Computed properties of CsH2As (C2)

CsH2As was modelled from CsH2N (P1) by replacing N by As.

The geometry is from HSE06 (our DFT code, 420 eV cutoff) under symmetry constraints. Values from r2SCAN (our DFT code) and the machine-learned potential PET-MAD-S 1.6 follow a separate relaxation.

Computing times, on virtual CPUs of a shared AMD EPYC server
Method | k-points | One run
HSE06 (our DFT code) | 6×7×7 | 54 s on 2 CPUs
HSE06 (VASP) | 3×4×4 | not given
r2SCAN (our DFT code) | 6×7×7 | 42 s on 1 CPU
mBJ (VASP) | 6×7×7 | not given
SCAN+rVV10 (VASP) | 6×7×7 | not given
r2SCAN50 (VASP) | 3×4×4 | not given
PET-MAD-S 1.6 | n/a | under 1 s on 1 CPU
One run is the wall time to compute the 4-atom cell from scratch, at fixed geometry with those k-points, plus any analysis of its bands, orbitals and charges, which differs between methods. Semilocal runs correct the energies, forces and stresses of HSE06 (VASP) and r2SCAN50 (VASP) for a coarse k-mesh, and a single run's time leaves them out.

To within 0.02 Å, the relaxed crystal has the higher symmetry Amm2. In a test of crystals so near a higher symmetry, about one in twenty had stopped over 1 meV per atom short of its minimum.

The crystal is monoclinic (C2). Its primitive cell in POSCAR format:
CsH2As
1.0
0.001 -5.1295 0
-3.1922 0.0006 3.0116
-3.1922 0.0006 -3.0116
H As Cs
2 1 1
Direct
0.5079 0.3614 0.2955
0.5079 0.7047 0.6388
0.5079 0.3548 0.6454
0.0079 0.8672 0.133

Cs has 8 H at 3.44 to 3.46 Å.

Band gap (eV): HSE06 gives 2.30, r2SCAN gives 1.77
Formation energy (eV/atom): HSE06 gives −0.282, r2SCAN gives −0.335, PET-MAD-S 1.6 gives −0.316
Volume per atom (Å³): HSE06 gives 24.66, r2SCAN gives 23.99, PET-MAD-S 1.6 gives 23.91
Bulk modulus (GPa): PET-MAD-S 1.6 gives 11
Harmonic-mean electron mass (m_e): r2SCAN gives 0.766
Harmonic-mean hole mass (m_e): r2SCAN gives 0.63

In HSE06 the gap is indirect; the valence edge is mainly As p. r2SCAN50 typically makes a semiconductor's gap 2.2 eV too wide. The hybrid r2SCAN50 in the program VASP disagrees on the band gap, giving 4.65 eV. PBEsol+D3(BJ) in the program GPAW disagrees on the volume per atom, giving 20.37 Å³.

At 0 K, HSE06 finds no imaginary vibration at the zone centre.